Crystal record: TiSiS4 (P2)

This crystal was modelled from TiSiO4 (P2; itself made from SiO2 by substitution) by replacing O by S.

Method
VASP relaxed the cell in PBE, with PBE PAW potentials (Si, S, Ti_sv), a 520 eV cutoff, Gaussian smearing of 0.02 eV. That geometry also served for the hybrid HSE06 (Quantum ESPRESSO). A copy was also relaxed with local-orbital LDA+U (SIESTA; U = 2.5 eV on Ti 3d).

Computing times, on virtual CPUs of a shared server
Method | k-points | One run
PBE (VASP) | 3×3×2 | not given
LDA+U (SIESTA) | 3×3×2 | not given
r2SCAN (Quantum ESPRESSO) | 3×3×2 | 12 min on 16 CPUs
HSE06 (Quantum ESPRESSO) | 2×2×1 | 6.7 min on 16 CPUs
One run is the wall time to compute the 18-atom cell from scratch, at fixed geometry with those k-points, plus any analysis of its bands, orbitals and charges, which differs between methods.

A machine-learned potential finds that this structure, once disturbed, distorts and gains at least 106 meV per atom. The formation energy's elemental references include the S8 molecule.

Properties
Property | PBE | HSE06 | LDA+U
Band gap (eV) | 0.99 | 1.84 | 1.02
Formation energy (eV/atom) | −0.683 | n/a | n/a
Volume per atom (Å³) | 31.51 | n/a | 29.19
Harmonic-mean electron mass (m_e) | 1.005 | n/a | 1.124

In PBE the gap is direct; the valence edge is mainly S p; the conduction edge is mainly Ti d. The machine-learned potential MACE-MPA-0+D3(BJ) has no result, as it relaxes the crystal to another structure.

Structure
The crystal is monoclinic (P2). Its primitive cell in fractional coordinates:
a, b, c = 6.742, 7.363, 11.427 Å; α, β, γ = 90°, 91.32°, 90°
S 0.5432 0.8242 0.1743
S 0.2541 0.4926 0.054
S 0.0336 0.1481 0.8347
S 0.4568 0.8242 0.8257
S 0.7459 0.4926 0.946
S 0.9664 0.1481 0.1653
S 0.0057 0.8413 0.6574
S 0.763 0.5154 0.5616
S 0.5512 0.1775 0.3376
S 0.9943 0.8413 0.3426
S 0.237 0.5154 0.4384
S 0.4488 0.1775 0.6624
Si 0.2443 0.9942 0.7397
Si 0 0.6798 0.5
Si 0.7557 0.9942 0.2603
Ti 0 0.3117 0
Ti 0.5 0.6766 0
Ti 0.5 0.3454 0.5